Relaxed structures: BaZn3Al4

In BaZn3Al4, one Al atom in 16 was replaced by Si, Sn or Pb. All runs used one cell of 32 atoms, in which the atoms and the lattice relaxed.

BaZn3Al4 (P4/mmm), relaxed in r2SCAN+rVV10+SOC:
{"group": "P4/mmm", "cell": {"a": 4.353, "c": 8.44}, "sites": [["Al", "4i", 0, 0.5, 0.3296], ["Ba", "1a", 0, 0, 0], ["Zn", "1b", 0, 0, 0.5], ["Zn", "2h", 0.5, 0.5, 0.1546]]}

BaZn3Al4 (P4/mmm), relaxed in HSE06:
{"group": "P4/mmm", "cell": {"a": 4.41, "c": 8.487}, "sites": [["Al", "4i", 0, 0.5, 0.3302], ["Ba", "1a", 0, 0, 0], ["Zn", "1b", 0, 0, 0.5], ["Zn", "2h", 0.5, 0.5, 0.1544]]}

Si substituting for Al in BaZn3Al4 (P4/mmm), 1 in 16, relaxed in r2SCAN:
32
Lattice="0 8.7667 0 -8.7647 0 0 4.3823 4.3834 8.3883" pbc="T T T"
Ba -4.382 0.011 0.004
Ba 0 0.014 0.017
Ba -4.382 4.373 0.004
Ba 0 4.37 0.017
Zn -6.595 2.192 1.348
Zn -2.17 2.192 1.348
Zn -6.566 6.575 1.284
Zn -2.199 6.575 1.284
Al 0 6.575 2.749
Al -4.382 2.192 2.795
Si 0 2.192 2.753
Al -6.543 4.414 2.777
Al -2.222 4.414 2.777
Al -4.382 6.575 2.77
Al -6.543 8.736 2.777
Al -2.222 8.736 2.777
Zn 0 4.372 4.146
Zn 0 8.778 4.146
Zn -4.382 4.389 4.22
Zn -4.382 8.761 4.22
Al -2.177 4.386 5.618
Al 2.177 4.386 5.618
Al -4.382 6.575 5.631
Al 0 6.575 5.606
Al -2.177 8.764 5.618
Al 2.177 8.764 5.618
Al -4.382 10.958 5.631
Al 0 10.958 5.562
Zn -2.191 6.575 7.09
Zn 2.191 6.575 7.09
Zn -2.187 10.958 7.071
Zn 2.187 10.958 7.071

Si substituting for Al in BaZn3Al4 (P4/mmm), 1 in 16, relaxed in PBEsol:
32
Lattice="0 8.7004 0 -8.7018 0 0 4.3509 4.3502 8.3102" pbc="T T T"
Ba -4.351 0.009 0.005
Ba 0 0.013 0.016
Ba -4.351 4.341 0.005
Ba 0 4.338 0.016
Zn -6.549 2.175 1.307
Zn -2.152 2.175 1.307
Zn -6.519 6.525 1.25
Zn -2.183 6.525 1.25
Al -4.351 2.175 2.748
Si 0 2.175 2.711
Al -6.499 4.374 2.734
Al -2.202 4.374 2.734
Al -4.351 6.525 2.729
Al 0 6.525 2.707
Al -6.499 8.677 2.734
Al -2.202 8.677 2.734
Zn 0 4.335 4.107
Zn 0 8.716 4.107
Zn -4.351 4.355 4.18
Zn -4.351 8.696 4.18
Al 0 10.875 5.533
Al -2.161 4.355 5.582
Al 2.161 4.355 5.582
Al -4.351 6.525 5.597
Al 0 6.525 5.571
Al -2.161 8.696 5.582
Al 2.161 8.696 5.582
Al -4.351 10.875 5.594
Zn -2.172 10.875 7.029
Zn 2.172 10.875 7.029
Zn -2.174 6.525 7.051
Zn 2.174 6.525 7.051

Si substituting for Al in BaZn3Al4 (P4/mmm), 1 in 16, relaxed in r2SCAN+rVV10+SOC:
32
Lattice="0 8.7273 0 -8.7284 0 0 4.3642 4.3636 8.3646" pbc="T T T"
Ba -4.364 0.01 0.004
Ba 0 0.014 0.017
Ba 0 4.35 0.017
Ba -4.364 4.353 0.004
Zn -6.567 2.182 1.334
Zn -2.161 2.182 1.334
Zn -6.539 6.545 1.274
Zn -2.189 6.545 1.274
Si 0 2.182 2.74
Al 0 6.545 2.737
Al -4.364 2.182 2.782
Al -6.517 4.392 2.765
Al -2.211 4.392 2.765
Al -4.364 6.545 2.758
Al -6.517 8.699 2.765
Al -2.211 8.699 2.765
Zn 0 4.351 4.135
Zn 0 8.74 4.135
Zn -4.364 4.369 4.208
Zn -4.364 8.722 4.208
Al -2.168 4.366 5.606
Al 2.168 4.366 5.606
Al -4.364 6.545 5.62
Al 0 6.545 5.595
Al -2.168 8.725 5.606
Al 2.168 8.725 5.606
Al -4.364 10.909 5.62
Al 0 10.909 5.553
Zn -2.181 6.545 7.077
Zn 2.181 6.545 7.077
Zn -2.179 10.909 7.059
Zn 2.179 10.909 7.059

Si substituting for Al in BaZn3Al4 (P4/mmm), 1 in 16, relaxed in HSE06:
32
Lattice="0 8.8611 0 -8.8513 0 0 4.4256 4.4306 8.393" pbc="T T T"
Ba -4.426 0.01 0.006
Ba 0 0.014 0.018
Ba -4.426 4.42 0.006
Ba 0 4.417 0.018
Zn -6.664 2.215 1.347
Zn -2.188 2.215 1.347
Zn -6.628 6.646 1.278
Zn -2.223 6.646 1.278
Al -4.426 2.215 2.802
Si 0 2.215 2.764
Al -6.606 4.462 2.783
Al -2.246 4.462 2.783
Al -4.426 6.646 2.778
Al 0 6.646 2.752
Al -6.606 8.83 2.783
Al -2.246 8.83 2.783
Zn 0 4.422 4.14
Zn 0 8.87 4.14
Zn -4.426 4.436 4.228
Zn -4.426 8.856 4.228
Al 0 11.076 5.55
Al -2.194 4.436 5.617
Al 2.194 4.436 5.617
Al -4.426 6.646 5.63
Al 0 6.646 5.602
Al -2.194 8.856 5.617
Al 2.194 8.856 5.617
Al -4.426 11.076 5.629
Zn -2.213 6.646 7.105
Zn 2.213 6.646 7.105
Zn -2.208 11.076 7.076
Zn 2.208 11.076 7.076

Sn substituting for Al in BaZn3Al4 (P4/mmm), 1 in 16, relaxed in r2SCAN:
32
Lattice="0 8.8151 0 -8.8089 0 0 4.4045 4.4075 8.4515" pbc="T T T"
Zn -6.516 2.204 1.278
Zn -2.293 2.204 1.278
Zn -6.607 6.611 1.294
Zn -2.202 6.611 1.294
Al -4.404 2.204 2.81
Sn 0 2.204 2.76
Al -6.57 4.46 2.796
Al -2.238 4.46 2.796
Al -4.404 6.611 2.788
Al 0 6.611 2.774
Al -6.57 8.762 2.796
Al -2.238 8.762 2.796
Zn -4.404 4.413 4.243
Zn -4.404 8.81 4.243
Zn 0 4.474 4.267
Zn 0 8.749 4.267
Al -2.207 4.412 5.665
Al 2.207 4.412 5.665
Al -4.404 6.611 5.67
Al 0 6.611 5.695
Al -2.207 8.811 5.665
Al 2.207 8.811 5.665
Al -4.404 11.019 5.662
Al 0 11.019 5.691
Zn -2.207 6.611 7.133
Zn 2.207 6.611 7.133
Zn -2.211 11.019 7.124
Zn 2.211 11.019 7.124
Ba -4.404 4.403 8.437
Ba -4.404 8.819 8.437
Ba 0 8.827 8.439
Ba 0 13.211 8.439

Sn substituting for Al in BaZn3Al4 (P4/mmm), 1 in 16, relaxed in PBEsol:
32
Lattice="0 8.7482 0 -8.7466 0 0 4.3733 4.3741 8.3738" pbc="T T T"
Zn -6.469 2.187 1.244
Zn -2.277 2.187 1.244
Zn -6.56 6.561 1.256
Zn -2.186 6.561 1.256
Sn 0 2.187 2.723
Al -4.373 6.561 2.744
Al 0 6.561 2.729
Al -4.373 2.187 2.772
Al -6.525 4.423 2.753
Al -2.221 4.423 2.753
Al -6.525 8.699 2.753
Al -2.221 8.699 2.753
Zn -4.373 4.379 4.204
Zn 0 4.439 4.228
Zn -4.373 8.743 4.204
Zn 0 8.684 4.228
Al -2.191 4.377 5.63
Al 2.191 4.377 5.63
Al -4.373 6.561 5.633
Al -2.191 8.745 5.63
Al 2.191 8.745 5.63
Al -4.373 10.935 5.627
Al 0 6.561 5.663
Al 0 10.935 5.658
Zn -2.193 6.561 7.089
Zn 2.193 6.561 7.089
Zn -2.196 10.935 7.084
Zn 2.196 10.935 7.084
Ba -4.373 4.371 8.358
Ba -4.373 8.751 8.358
Ba 0 8.76 8.362
Ba 0 13.111 8.362

Sn substituting for Al in BaZn3Al4 (P4/mmm), 1 in 16, relaxed in r2SCAN+rVV10+SOC:
32
Lattice="0 8.7773 0 -8.7721 0 0 4.386 4.3887 8.4232" pbc="T T T"
Zn -6.49 2.194 1.267
Zn -2.282 2.194 1.267
Zn -6.579 6.583 1.282
Zn -2.193 6.583 1.282
Sn 0 2.194 2.747
Al -4.386 2.194 2.797
Al -6.543 4.44 2.782
Al -2.229 4.44 2.782
Al -4.386 6.583 2.774
Al 0 6.583 2.761
Al -6.543 8.726 2.782
Al -2.229 8.726 2.782
Zn -4.386 4.394 4.229
Zn -4.386 8.772 4.229
Zn 0 4.453 4.252
Zn 0 8.713 4.252
Al -4.386 10.972 5.648
Al -2.197 4.392 5.651
Al 2.197 4.392 5.651
Al -4.386 6.583 5.655
Al 0 6.583 5.68
Al -2.197 8.774 5.651
Al 2.197 8.774 5.651
Al 0 10.972 5.676
Zn -2.198 6.583 7.116
Zn 2.198 6.583 7.116
Zn -2.202 10.972 7.108
Zn 2.202 10.972 7.108
Ba -4.386 4.386 8.41
Ba -4.386 8.78 8.41
Ba 0 8.789 8.411
Ba 0 13.155 8.411

Sn substituting for Al in BaZn3Al4 (P4/mmm), 1 in 16, relaxed in HSE06:
32
Lattice="0 8.9068 0 -8.9032 0 0 4.4516 4.4534 8.4535" pbc="T T T"
Zn -6.591 2.227 1.279
Zn -2.312 2.227 1.279
Zn -6.677 6.68 1.289
Zn -2.226 6.68 1.289
Al -4.452 2.227 2.818
Sn 0 2.227 2.769
Al -6.644 4.504 2.803
Al -2.259 4.504 2.803
Al -4.452 6.68 2.793
Al 0 6.68 2.778
Al -6.644 8.856 2.803
Al -2.259 8.856 2.803
Zn -4.452 4.458 4.244
Zn -4.452 8.902 4.244
Zn 0 4.519 4.266
Zn 0 8.841 4.266
Al -2.229 4.456 5.66
Al 2.229 4.456 5.66
Al -4.452 6.68 5.663
Al 0 6.68 5.69
Al -2.229 8.904 5.66
Al 2.229 8.904 5.66
Al -4.452 11.133 5.657
Al 0 11.134 5.69
Zn -2.232 6.68 7.138
Zn 2.232 6.68 7.138
Zn -2.235 11.134 7.13
Zn 2.235 11.134 7.13
Ba -4.452 4.45 8.437
Ba -4.452 8.91 8.437
Ba 0 8.917 8.442
Ba 0 13.35 8.442

Pb substituting for Al in BaZn3Al4 (P4/mmm), 1 in 16, relaxed in r2SCAN:
32
Lattice="0 8.8483 0 -8.8339 0 0 4.4169 4.4242 8.4585" pbc="T T T"
Zn -6.484 2.212 1.255
Zn -2.35 2.212 1.255
Zn -6.627 6.636 1.294
Zn -2.206 6.636 1.294
Pb 0 2.212 2.743
Al -4.417 2.212 2.826
Al -6.578 4.496 2.802
Al -2.256 4.496 2.802
Al -4.417 6.636 2.793
Al 0 6.636 2.78
Al -6.578 8.777 2.802
Al -2.256 8.777 2.802
Zn -4.417 4.431 4.253
Zn 0 4.514 4.291
Zn -4.417 8.841 4.253
Zn 0 8.758 4.291
Al -2.214 4.427 5.669
Al 2.214 4.427 5.669
Al -4.417 6.636 5.678
Al 0 6.636 5.712
Al -2.214 8.846 5.669
Al 2.214 8.846 5.669
Al -4.417 11.06 5.669
Al 0 11.06 5.711
Zn -2.214 6.636 7.133
Zn 2.214 6.636 7.133
Zn -2.219 11.06 7.128
Zn 2.219 11.06 7.128
Ba -4.417 4.415 8.436
Ba -4.417 8.857 8.436
Ba 0 8.871 8.44
Ba 0 13.25 8.44

Pb substituting for Al in BaZn3Al4 (P4/mmm), 1 in 16, relaxed in PBEsol:
32
Lattice="0 8.776 0 -8.7684 0 0 4.3842 4.388 8.3864" pbc="T T T"
Zn -6.434 2.194 1.224
Zn -2.334 2.194 1.224
Zn -6.579 6.582 1.256
Zn -2.19 6.582 1.256
Pb 0 2.194 2.709
Al 0 6.582 2.735
Al -4.384 2.194 2.791
Al -6.531 4.454 2.76
Al -2.237 4.454 2.76
Al -4.384 6.582 2.75
Al -6.531 8.71 2.76
Al -2.237 8.71 2.76
Zn -4.384 4.395 4.216
Zn -4.384 8.768 4.216
Zn 0 4.477 4.255
Zn 0 8.687 4.255
Al -2.198 4.39 5.638
Al 2.198 4.39 5.638
Al -4.384 6.582 5.644
Al -2.198 8.774 5.638
Al 2.198 8.774 5.638
Al -4.384 10.97 5.637
Al 0 6.582 5.686
Al 0 10.97 5.681
Zn -2.201 6.582 7.093
Zn 2.201 6.582 7.093
Zn -2.204 10.97 7.093
Zn 2.204 10.97 7.093
Ba -4.384 4.38 8.361
Ba -4.384 8.784 8.361
Ba 0 8.798 8.368
Ba 0 13.142 8.368

Pb substituting for Al in BaZn3Al4 (P4/mmm), 1 in 16, relaxed in r2SCAN+rVV10+SOC:
32
Lattice="0 8.8077 0 -8.7963 0 0 4.3982 4.4039 8.4273" pbc="T T T"
Zn -6.458 2.202 1.247
Zn -2.338 2.202 1.247
Zn -6.6 6.606 1.28
Zn -2.197 6.606 1.28
Pb 0 2.202 2.725
Al -4.398 2.202 2.813
Al -6.548 4.475 2.787
Al -2.248 4.475 2.787
Al -4.398 6.606 2.779
Al 0 6.606 2.765
Al -6.548 8.737 2.787
Al -2.248 8.737 2.787
Zn -4.398 4.411 4.239
Zn -4.398 8.8 4.239
Zn 0 4.49 4.27
Zn 0 8.722 4.27
Al -2.203 4.405 5.652
Al 2.203 4.405 5.652
Al -4.398 6.606 5.661
Al 0 6.606 5.693
Al -2.203 8.806 5.652
Al 2.203 8.806 5.652
Al -4.398 11.01 5.654
Al 0 11.01 5.691
Zn -2.204 6.606 7.113
Zn 2.204 6.606 7.113
Zn -2.21 11.01 7.11
Zn 2.21 11.01 7.11
Ba -4.398 4.399 8.408
Ba -4.398 8.813 8.408
Ba 0 8.829 8.41
Ba 0 13.19 8.41

Pb substituting for Al in BaZn3Al4 (P4/mmm), 1 in 16, relaxed in HSE06:
32
Lattice="0 8.9331 0 -8.9232 0 0 4.4616 4.4666 8.4691" pbc="T T T"
Zn -6.557 2.233 1.26
Zn -2.366 2.233 1.26
Zn -6.694 6.7 1.288
Zn -2.229 6.7 1.288
Al -4.462 2.233 2.838
Pb 0 2.233 2.758
Al -6.649 4.536 2.811
Al -2.274 4.536 2.811
Al -4.462 6.7 2.8
Al 0 6.7 2.784
Al -6.649 8.864 2.811
Al -2.274 8.864 2.811
Zn -4.462 4.474 4.257
Zn 0 4.555 4.293
Zn 0 8.845 4.293
Zn -4.462 8.926 4.257
Al -2.235 4.467 5.671
Al 2.235 4.467 5.671
Al -4.462 6.7 5.677
Al 0 6.7 5.714
Al -2.235 8.932 5.671
Al 2.235 8.932 5.671
Al -4.462 11.166 5.669
Al 0 11.166 5.719
Zn -2.238 6.7 7.145
Zn 2.238 6.7 7.145
Zn -2.243 11.166 7.143
Zn 2.243 11.166 7.143
Ba -4.462 4.459 8.443
Ba -4.462 8.941 8.443
Ba 0 8.953 8.451
Ba 0 13.38 8.451
